Crystal record: Y2MnSe3S (R-3m)

This crystal was derived from Y2MnS4 (Fd-3m) by replacing 75% of the S by Se in an ordered pattern.

Method
The geometry is from PBEsol (VASP, 500 eV cutoff) under symmetry constraints. Single-point runs followed with r2SCAN (VASP). Values from the machine-learned potential PET-OMat-S follow a separate relaxation.

Computing times, on virtual CPUs of a shared Intel Xeon server
Method | k-points | One run
PBEsol (VASP) | 5×5×5 | not given
r2SCAN (VASP) | 5×5×5 | not given
HSE06 (VASP) | 3×3×3 | not given
PET-OMat-S | n/a | under 1 s on 1 CPU
PBEsol+DMFT (w2dynamics) | 6×6×6 | 24 min on 8 CPUs
One run is the wall time to compute the 14-atom cell from scratch, at fixed geometry with those k-points, plus any analysis of its bands, orbitals and charges, which differs between methods. DMFT's k-points and times are for primitive cells, which can have fewer atoms, and one run covers its bands and all the iterations of its loop.

The formation energy's elemental references include the S8 molecule and antiferromagnetic fcc Mn. The spins were started parallel, and another order may lie lower.

Structure
data_Y2MnSe3S
_symmetry_space_group_name_H-M 'R-3m'
_symmetry_Int_Tables_number 166
_cell_length_a 7.991
_cell_length_b 7.991
_cell_length_c 19.509
_cell_angle_alpha 90
_cell_angle_beta 90
_cell_angle_gamma 120
loop_
_atom_site_label
_atom_site_fract_x
_atom_site_fract_y
_atom_site_fract_z
Se1 0.1664 0.3328 0.0837
S1 0 0 0.2586
Mn1 0 0 0.1361
Y1 0 0.5 0
Y2 0 0 0.5

Mn has 1 S at 2.39 and 3 Se at 2.52 Å.

Properties
Property | Method and value
Band gap (eV) | r2SCAN gives 0.98
Formation energy (eV/atom) | PET-OMat-S gives −1.525
Spin moment per atom (μB) | PBEsol gives 0.71, r2SCAN gives 0.71
Volume per atom (Å³) | PBEsol gives 25.69, PET-OMat-S gives 26.91
Bulk modulus (GPa) | PET-OMat-S gives 55

Dynamical mean-field theory (PBEsol+DMFT in w2dynamics; U = 6 eV and J = 0.76 eV on Mn d; a static U of 3 eV on S p and 3 eV on Se p) describes the paramagnet at 600 K. Such results depend on U and J, and a gap is typically 0.6 eV off. The paramagnet is an insulator, whose states are 21% Mn d just below the gap and 3% just above. It has a gap of about 1.6 eV and unscreened d moments of up to 4.8 μB.

Stability
At 0 K, PET-OMat-S finds no imaginary vibration at the zone centre.